Relaxed structures: Ta6In5

One point defect at a time was put into Ta6In5: In vacancy (next to 2 In and 6 Ta); In vacancy (next to 9 Ta); In vacancy (next to 8 Ta). The perfect cell has 44 atoms. Its lattice was held, and the atoms relaxed.

A neutral In vacancy (next to 2 In and 6 Ta) in Ta6In5 (P63/mmc), 44-atom cell, relaxed in PBE:
{"group": "P-3m1", "cell": {"a": 9.464, "c": 11.404}, "sites": [["In", "1b", 0, 0, 0.5], ["In", "2c", 0, 0, 0.2357], ["In", "2d", "1/3", "2/3", 0.126], ["In", "2d", "1/3", "2/3", 0.6247], ["In", "6i", 0.1979, 0.3958, 0.8758], ["In", "6i", 0.2028, 0.4056, 0.3746], ["Ta", "3e", 0, 0.5, 0], ["Ta", "3f", 0, 0.5, 0.5], ["Ta", "6i", 0.0015, 0.5008, 0.7499], ["Ta", "6i", 0.1584, 0.3169, 0.6247], ["Ta", "6i", 0.159, 0.3181, 0.1256]]}

A neutral In vacancy (next to 9 Ta) in Ta6In5 (P63/mmc), 44-atom cell, relaxed in PBE:
{"group": "P-6m2", "cell": {"a": 9.464, "c": 11.404}, "sites": [["In", "1f", "2/3", "1/3", 0.5], ["In", "2g", 0, 0, 0.122], ["In", "2g", 0, 0, 0.3747], ["In", "2h", "1/3", "2/3", 0.2451], ["In", "3j", 0.2009, 0.4019, 0], ["In", "3k", 0.2028, 0.4056, 0.5], ["In", "6n", 0.4074, 0.2037, 0.2507], ["Ta", "3j", 0.336, 0.168, 0], ["Ta", "3k", 0.3184, 0.1592, 0.5], ["Ta", "6n", 0.0015, 0.5008, 0.3755], ["Ta", "6n", 0.1591, 0.3181, 0.2519], ["Ta", "6n", 0.5027, 0.0054, 0.1229]]}

A neutral In vacancy (next to 8 Ta) in Ta6In5 (P63/mmc), 44-atom cell, relaxed in PBE:
{"group": "Amm2", "cell": {"a": 11.404, "b": 9.464, "c": 16.392}, "sites": [["In", "2a", 0, 0, 0.6499], ["In", "2b", 0.5, 0, 0.1934], ["In", "2b", 0.5, 0, 0.6665], ["In", "4c", 0.1279, 0, 0.9899], ["In", "4c", 0.2457, 0, 0.7898], ["In", "4c", 0.2735, 0, 0.329], ["In", "4c", 0.3751, 0, 0.0035], ["In", "4d", 0, 0.2305, 0.4198], ["In", "4e", 0.5, 0.1903, 0.3947], ["In", "8f", 0.239, 0.1943, 0.601], ["Ta", "2a", 0, 0, 0.8319], ["Ta", "2b", 0.5, 0, 0.8402], ["Ta", "4c", 0.1362, 0, 0.4804], ["Ta", "4c", 0.2241, 0, 0.1587], ["Ta", "4c", 0.3768, 0, 0.5024], ["Ta", "4d", 0, 0.1631, 0.1157], ["Ta", "4e", 0.5, 0.2455, 0.0747], ["Ta", "8f", 0.1277, 0.2303, 0.2589], ["Ta", "8f", 0.2574, 0.2408, 0.918], ["Ta", "8f", 0.3769, 0.2463, 0.7466]]}
